Relaxed structures: MoIr2Co

One point defect at a time was put into MoIr2Co: Co vacancy; Ir vacancy (site 2 of 3). The perfect cell has 32 atoms. Its lattice was held, and the atoms relaxed.

MoIr2Co (Amm2), spin-polarized, relaxed in PBEsol:
{"group": "Amm2", "cell": {"a": 4.255, "b": 5.407, "c": 9.276}, "sites": [["Co", "4d", 0, 0.2491, 0.7486], ["Ir", "2a", 0, 0, 0.4995], ["Ir", "2b", 0.5, 0, 0.1683], ["Ir", "4e", 0.5, 0.2496, 0.4105], ["Mo", "2a", 0, 0, 0.9999], ["Mo", "2b", 0.5, 0, 0.6699]]}

A neutral Co vacancy in MoIr2Co (Amm2), 32-atom cell, spin-polarized, relaxed in PBEsol:
31
Lattice="-4.2547 5.4069 0 4.2547 5.4069 0 0 0 -9.276" pbc="T T T"
Ir 0 8.095 -9.268
Mo -2.126 2.703 -7.699
Mo 2.126 2.703 -7.699
Ir -2.129 5.405 -7.718
Ir 2.129 5.405 -7.718
Co 0 1.346 -6.995
Co 0 4.042 -6.97
Co 0 6.768 -6.954
Co 0 9.453 -6.971
Ir -2.127 4.063 -5.465
Ir 2.127 4.063 -5.465
Ir -2.118 6.763 -5.466
Ir 2.118 6.763 -5.466
Ir 0 0.013 -4.68
Mo 0 2.702 -4.627
Ir 0 5.41 -4.611
Mo 0 8.144 -4.602
Ir -2.126 2.727 -3.077
Ir 2.126 2.727 -3.077
Mo -2.171 5.369 -3.052
Mo 2.171 5.369 -3.052
Co 0 1.39 -2.307
Co 0 4.079 -2.334
Co 0 6.72 -2.333
Ir -2.124 4.06 -0.841
Ir 2.124 4.06 -0.841
Ir -2.113 6.765 -0.845
Ir 2.113 6.765 -0.845
Ir 0 2.678 -0.007
Mo 0 5.392 -0.003
Mo 0 10.797 -0.04

A neutral Co vacancy in MoIr2Co (Amm2), 32-atom cell, spin-polarized, relaxed in r2SCAN (doubtful):
31
Lattice="-4.307 5.4284 0 4.307 5.4284 0 0 0 -9.3527" pbc="T T T"
Ir 0 2.713 -9.347
Ir 0 8.126 -9.321
Mo -2.149 2.714 -7.771
Mo 2.149 2.714 -7.771
Ir -2.149 5.427 -7.806
Ir 2.149 5.427 -7.806
Co 0 1.344 -7.024
Co 0 4.07 -7.004
Co 0 6.795 -6.991
Co 0 9.496 -7.011
Ir -2.153 4.076 -5.519
Ir 2.153 4.076 -5.519
Ir -2.147 6.794 -5.52
Ir 2.147 6.794 -5.52
Ir 0 0.006 -4.684
Mo 0 2.723 -4.678
Mo 0 8.171 -4.657
Ir 0 5.43 -4.616
Ir -2.151 2.732 -3.121
Ir 2.151 2.732 -3.121
Mo -2.184 5.384 -3.084
Mo 2.184 5.384 -3.084
Co 0 1.406 -2.343
Co 0 4.073 -2.325
Co 0 6.779 -2.343
Ir -2.167 4.078 -0.86
Ir 2.167 4.078 -0.86
Ir -2.152 6.78 -0.854
Ir 2.152 6.78 -0.854
Mo 0 5.409 -0.024
Mo 0 10.836 -0.025

A neutral Ir vacancy (site 2 of 3) in MoIr2Co (Amm2), 32-atom cell, spin-polarized, relaxed in PBEsol:
{"group": "Cmm2", "cell": {"a": 8.509, "b": 10.814, "c": 9.276}, "sites": [["Co", "8f", 0.2473, 0.1249, 0.754], ["Co", "8f", 0.2498, 0.1241, 0.2516], ["Ir", "2a", 0, 0, 0.8307], ["Ir", "4c", 0.25, 0.25, 0.9991], ["Ir", "4d", 0.2467, 0.5, 0.503], ["Ir", "4e", 0, 0.1242, 0.5876], ["Ir", "4e", 0, 0.1244, 0.0876], ["Ir", "4e", 0, 0.2502, 0.3324], ["Ir", "4e", 0, 0.3742, 0.0885], ["Ir", "4e", 0, 0.3773, 0.5943], ["Mo", "2a", 0, 0, 0.3307], ["Mo", "2b", 0, 0.5, 0.3289], ["Mo", "4c", 0.25, 0.25, 0.5016], ["Mo", "4d", 0.2449, 0.5, 0.9932], ["Mo", "4e", 0, 0.2558, 0.8288]]}

A neutral Ir vacancy (site 2 of 3) in MoIr2Co (Amm2), 32-atom cell, spin-polarized, relaxed in r2SCAN (doubtful):
{"group": "Cmm2", "cell": {"a": 8.614, "b": 10.857, "c": 9.353}, "sites": [["Co", "8f", 0.2486, 0.121, 0.7505], ["Co", "8f", 0.2498, 0.1253, 0.2494], ["Ir", "2a", 0, 0, 0.835], ["Ir", "4c", 0.25, 0.25, 0.9957], ["Ir", "4d", 0.2468, 0.5, 0.499], ["Ir", "4e", 0, 0.1243, 0.0889], ["Ir", "4e", 0, 0.1251, 0.5897], ["Ir", "4e", 0, 0.2506, 0.3359], ["Ir", "4e", 0, 0.3739, 0.0894], ["Ir", "4e", 0, 0.3765, 0.5948], ["Mo", "2a", 0, 0, 0.332], ["Mo", "2b", 0, 0.5, 0.3288], ["Mo", "4c", 0.25, 0.25, 0.503], ["Mo", "4d", 0.247, 0.5, 0.999], ["Mo", "4e", 0, 0.2546, 0.8293]]}
